Orthorhombic InAl5As6 from first principles

This crystal was built from GaAl5As6 (Pmm2; itself made from AlAs by substitution) by replacing Ga by In.

We optimised the atoms and lattice with plane-wave PBEsol in VASP, keeping the symmetry. We then ran the hybrid HSE06@PBE (GPAW) and SCAN (GPAW) on the result. For comparison we relaxed it with the machine-learned potential SevenNet-0.

Computing times, on virtual CPUs of a shared server
Method | k-points | One run
PBEsol (VASP) | 7×2×5 | not given
SCAN (GPAW) | 7×2×5 | 9.7 min on 2 CPUs
HSE06@PBE (GPAW) | 4×1×3 | 88 s on 2 CPUs
SevenNet-0 | n/a | under 1 s on 1 CPU
One run is the wall time to compute the 12-atom cell from scratch, at fixed geometry with those k-points, plus any analysis of its bands, orbitals and charges, which differs between methods.

The crystal is orthorhombic, Pmm2 (No. 25), with a = 4.063 Å, b = 12.205 Å, c = 5.737 Å. Its sites are Al 1a (0, 0, 0.998), 2g (0, 0.3272, 0.001), 2h (1/2, 0.1624, 0.499); In 1d (1/2, 1/2, 1/2); As 2g (0, 0.1642, 0.745), 1b (0, 1/2, 0.782), 2h (1/2, 0.3228, 0.242), 1c (1/2, 0, 0.245). Al has 4 As at 2.45 to 2.48 Å; In has 4 As at 2.60 to 2.62 Å.

Property | Method and value
Band gap (eV) | PBEsol gives 1.16, HSE06@PBE gives 1.90, SCAN gives 1.53
Formation energy (eV/atom) | PBEsol gives −0.389, SevenNet-0 gives −0.451
Volume per atom (Å³) | PBEsol gives 23.71, SevenNet-0 gives 24.41
Bulk modulus (GPa) | SevenNet-0 gives 62
Harmonic-mean hole mass (m_e) | PBEsol gives 0.37

In PBEsol the gap is nearly direct; the valence edge is mainly As p; the conduction edge is mainly As s and Al p.

At 0 K, SevenNet-0 finds no imaginary vibration in a supercell of 48 atoms.